Relaxed structures: In3GaSe4

Biaxial strain was applied to In3GaSe4 in the (0001) plane. Positive strain is tensile. The atoms and the rest of the lattice relaxed, so that the only stress is the imposed one.

In3GaSe4 (R3m), relaxed in rev-vdW-DF2 (VASP):
{"group": "R3m", "cell": {"a": 3.989, "c": 49.795}, "sites": [["Ga", "3a", 0, 0, 0.4999], ["In", "3a", 0, 0, 0.447], ["In", "3a", 0, 0, 0.9434], ["In", "3a", 0, 0, 0.9997], ["Se", "3a", 0, 0, 0.0871], ["Se", "3a", 0, 0, 0.1887], ["Se", "3a", 0, 0, 0.5835], ["Se", "3a", 0, 0, 0.693]]}

In3GaSe4 (R3m), -1% biaxial strain in the (0001) plane, relaxed in HSE06+D3 (VASP):
{"group": "R3m", "cell": {"a": 3.914, "c": 52.036}, "sites": [["Ga", "3a", 0, 0, 0.4985], ["In", "3a", 0, 0, 0.448], ["In", "3a", 0, 0, 0.9449], ["In", "3a", 0, 0, 0.9984], ["Se", "3a", 0, 0, 0.0895], ["Se", "3a", 0, 0, 0.1862], ["Se", "3a", 0, 0, 0.5863], ["Se", "3a", 0, 0, 0.6904]]}

In3GaSe4 (R3m), -1% biaxial strain in the (0001) plane, relaxed in rev-vdW-DF2 (VASP):
{"group": "R3m", "cell": {"a": 3.949, "c": 50.166}, "sites": [["Ga", "3a", 0, 0, 0.4997], ["In", "3a", 0, 0, 0.4472], ["In", "3a", 0, 0, 0.9437], ["In", "3a", 0, 0, 0.9995], ["Se", "3a", 0, 0, 0.0871], ["Se", "3a", 0, 0, 0.1887], ["Se", "3a", 0, 0, 0.5835], ["Se", "3a", 0, 0, 0.693]]}

In3GaSe4 (R3m), -1% biaxial strain in the (0001) plane, relaxed in r2SCAN+D3(BJ) (VASP):
{"group": "R3m", "cell": {"a": 3.912, "c": 50.482}, "sites": [["Ga", "3a", 0, 0, 0.5006], ["In", "3a", 0, 0, 0.0009], ["In", "3a", 0, 0, 0.056], ["In", "3a", 0, 0, 0.5524], ["Se", "3a", 0, 0, 0.308], ["Se", "3a", 0, 0, 0.4156], ["Se", "3a", 0, 0, 0.8123], ["Se", "3a", 0, 0, 0.9119]]}

In3GaSe4 (R3m), +1% biaxial strain in the (0001) plane, relaxed in HSE06+D3 (VASP):
{"group": "R3m", "cell": {"a": 3.993, "c": 50.634}, "sites": [["Ga", "3a", 0, 0, 0.4993], ["In", "3a", 0, 0, 0.4474], ["In", "3a", 0, 0, 0.9441], ["In", "3a", 0, 0, 0.9991], ["Se", "3a", 0, 0, 0.0891], ["Se", "3a", 0, 0, 0.1868], ["Se", "3a", 0, 0, 0.5857], ["Se", "3a", 0, 0, 0.6908]]}

In3GaSe4 (R3m), +1% biaxial strain in the (0001) plane, relaxed in rev-vdW-DF2 (VASP):
{"group": "R3m", "cell": {"a": 4.029, "c": 49.382}, "sites": [["Ga", "3a", 0, 0, 0.5002], ["In", "3a", 0, 0, 0.4467], ["In", "3a", 0, 0, 0.9432], ["In", "3a", 0, 0, 0], ["Se", "3a", 0, 0, 0.0871], ["Se", "3a", 0, 0, 0.1887], ["Se", "3a", 0, 0, 0.5835], ["Se", "3a", 0, 0, 0.693]]}

In3GaSe4 (R3m), +1% biaxial strain in the (0001) plane, relaxed in r2SCAN+D3(BJ) (VASP):
{"group": "R3m", "cell": {"a": 3.991, "c": 49.764}, "sites": [["Ga", "3a", 0, 0, 0.4997], ["In", "3a", 0, 0, 0.4472], ["In", "3a", 0, 0, 0.9436], ["In", "3a", 0, 0, 0.9995], ["Se", "3a", 0, 0, 0.0882], ["Se", "3a", 0, 0, 0.1877], ["Se", "3a", 0, 0, 0.5845], ["Se", "3a", 0, 0, 0.692]]}

In3GaSe4 (R3m), +2% biaxial strain in the (0001) plane, relaxed in HSE06+D3 (VASP):
{"group": "R3m", "cell": {"a": 4.033, "c": 50.511}, "sites": [["Ga", "3a", 0, 0, 0.5007], ["In", "3a", 0, 0, 0.0007], ["In", "3a", 0, 0, 0.056], ["In", "3a", 0, 0, 0.5528], ["Se", "3a", 0, 0, 0.3094], ["Se", "3a", 0, 0, 0.414], ["Se", "3a", 0, 0, 0.8135], ["Se", "3a", 0, 0, 0.9107]]}

In3GaSe4 (R3m), +2% biaxial strain in the (0001) plane, relaxed in rev-vdW-DF2 (VASP):
{"group": "R3m", "cell": {"a": 4.068, "c": 48.983}, "sites": [["Ga", "3a", 0, 0, 0.5004], ["In", "3a", 0, 0, 0.0002], ["In", "3a", 0, 0, 0.4464], ["In", "3a", 0, 0, 0.9429], ["Se", "3a", 0, 0, 0.0871], ["Se", "3a", 0, 0, 0.1887], ["Se", "3a", 0, 0, 0.5835], ["Se", "3a", 0, 0, 0.693]]}

In3GaSe4 (R3m), +2% biaxial strain in the (0001) plane, relaxed in r2SCAN+D3(BJ) (VASP):
{"group": "R3m", "cell": {"a": 4.031, "c": 49.38}, "sites": [["Ga", "3a", 0, 0, 0.5], ["In", "3a", 0, 0, 0.447], ["In", "3a", 0, 0, 0.9433], ["In", "3a", 0, 0, 0.9997], ["Se", "3a", 0, 0, 0.0883], ["Se", "3a", 0, 0, 0.1877], ["Se", "3a", 0, 0, 0.5844], ["Se", "3a", 0, 0, 0.6919]]}

In3GaSe4 (R3m), +2% biaxial strain in the (0001) plane, other dimensions held, relaxed in HSE06+D3 (VASP):
{"group": "R3m", "cell": {"a": 4.033, "c": 50.955}, "sites": [["Ga", "3a", 0, 0, 0.5009], ["In", "3a", 0, 0, 0.001], ["In", "3a", 0, 0, 0.0558], ["In", "3a", 0, 0, 0.5526], ["Se", "3a", 0, 0, 0.3098], ["Se", "3a", 0, 0, 0.4136], ["Se", "3a", 0, 0, 0.8138], ["Se", "3a", 0, 0, 0.9103]]}

In3GaSe4 (R3m), +2% biaxial strain in the (0001) plane, other dimensions held, relaxed in rev-vdW-DF2 (VASP):
{"group": "R3m", "cell": {"a": 4.068, "c": 49.795}, "sites": [["Ga", "3a", 0, 0, 0.5], ["In", "3a", 0, 0, 0.4468], ["In", "3a", 0, 0, 0.9433], ["In", "3a", 0, 0, 0.9998], ["Se", "3a", 0, 0, 0.0878], ["Se", "3a", 0, 0, 0.1881], ["Se", "3a", 0, 0, 0.5842], ["Se", "3a", 0, 0, 0.6923]]}

In3GaSe4 (R3m), +2% biaxial strain in the (0001) plane, other dimensions held, relaxed in r2SCAN+D3(BJ) (VASP):
{"group": "R3m", "cell": {"a": 4.031, "c": 50.109}, "sites": [["Ga", "3a", 0, 0, 0.4996], ["In", "3a", 0, 0, 0.4473], ["In", "3a", 0, 0, 0.9437], ["In", "3a", 0, 0, 0.9994], ["Se", "3a", 0, 0, 0.0888], ["Se", "3a", 0, 0, 0.1871], ["Se", "3a", 0, 0, 0.5851], ["Se", "3a", 0, 0, 0.6913]]}
